Relaxed structures: MgMnSeTe

In MgMnSeTe, one Mn atom in 8 was replaced by Cu, Ga or Bi. All runs used one cell of 32 atoms, in which the atoms and the lattice relaxed.

Cu substituting for Mn in MgMnSeTe (Pm), 1 in 8, spin-polarized, relaxed in PBEsol (VASP):
32
Lattice="0 -4.5809 -6.5145 -7.9285 6.8505 0.0146 7.9285 6.8505 0.0146" pbc="T T T"
Te -5.938 3.422 -5.153
Te 5.938 3.422 -5.153
Te 0 -0.141 -5.083
Te -2.094 3.467 -5.078
Te 2.094 3.467 -5.078
Te -4.01 0.016 -4.97
Te 4.01 0.016 -4.97
Te 0 6.839 -4.967
Cu 0 2.282 -4.331
Mg -3.968 4.5 -3.175
Mg 3.968 4.5 -3.175
Mg 0 11.398 -3.198
Mg -2.1 1.102 -3.089
Mg 2.1 1.102 -3.089
Mg -1.935 8.027 -3.055
Mg 1.935 8.027 -3.055
Mg 0 4.68 -3.019
Se 0 2.252 -1.732
Se -2.089 5.648 -1.698
Se 2.089 5.648 -1.698
Se 0 9.267 -1.68
Se -5.946 5.682 -1.643
Se 5.946 5.682 -1.643
Se -3.929 9.143 -1.593
Se 3.929 9.143 -1.593
Mn 0 -0.066 -0.21
Mn -2.073 3.54 -0.177
Mn 2.073 3.54 -0.177
Mn -3.911 6.731 -0.21
Mn 3.911 6.731 -0.21
Mn -1.92 10.3 -0.158
Mn 1.92 10.3 -0.158

Ga substituting for Mn in MgMnSeTe (Pm), 1 in 8, spin-polarized, relaxed in PBEsol (VASP):
32
Lattice="0 -4.5664 -6.4939 -7.9273 6.853 -0.0024 7.9273 6.853 -0.0024" pbc="T T T"
Ga 0 2.284 -6.468
Te -3.968 0.014 -4.965
Te 3.968 0.014 -4.965
Te -5.932 3.42 -4.98
Te 5.932 3.42 -4.98
Te 0 -0.081 -4.924
Te -2.038 3.487 -4.937
Te 2.038 3.487 -4.937
Te 0 6.876 -4.95
Mg -1.978 1.156 -3.117
Mg 1.978 1.156 -3.117
Mg -4.022 4.568 -3.071
Mg 0 4.572 -3.096
Mg 4.022 4.568 -3.071
Mg -1.976 7.983 -3.083
Mg 1.976 7.983 -3.083
Mg 0 11.4 -3.091
Se 0 2.28 -1.601
Se -5.958 5.734 -1.578
Se -2.024 5.668 -1.615
Se 2.024 5.668 -1.615
Se 5.958 5.734 -1.578
Se -3.959 9.113 -1.588
Se 3.959 9.113 -1.588
Se 0 9.189 -1.614
Mn 0 0.015 -0.104
Mn -1.993 3.414 -0.13
Mn 1.993 3.414 -0.13
Mn -3.936 6.829 -0.128
Mn 3.936 6.829 -0.128
Mn -1.972 10.314 -0.131
Mn 1.972 10.314 -0.131

Bi substituting for Mn in MgMnSeTe (Pm), 1 in 8, spin-polarized, relaxed in PBEsol (VASP):
32
Lattice="0 -4.6285 -6.555 -7.9311 6.9396 0.0022 7.9311 6.9396 0.0022" pbc="T T T"
Bi 0 2.309 -6.545
Te -3.941 -0.011 -5.013
Te 3.941 -0.011 -5.013
Te -5.962 3.453 -5.014
Te 5.962 3.453 -5.014
Te 0 6.912 -4.975
Te 0 -0.16 -4.95
Te -2.128 3.546 -4.919
Te 2.128 3.546 -4.919
Mg -2.002 8.075 -3.163
Mg 2.002 8.075 -3.163
Mg -1.998 1.187 -3.121
Mg 1.998 1.187 -3.121
Mg -4.16 4.637 -3.071
Mg 0 4.617 -3.128
Mg 4.16 4.637 -3.071
Mg 0 11.56 -3.08
Se -2.118 5.712 -1.696
Se 2.118 5.712 -1.696
Se 0 9.366 -1.67
Se 0 2.333 -1.636
Se -5.997 5.848 -1.563
Se 5.997 5.848 -1.563
Se -3.922 9.237 -1.6
Se 3.922 9.237 -1.6
Mn -2.033 3.403 -0.155
Mn 2.033 3.403 -0.155
Mn 0 0.001 -0.065
Mn -4 6.909 -0.113
Mn 4 6.909 -0.113
Mn -1.987 10.484 -0.12
Mn 1.987 10.484 -0.12
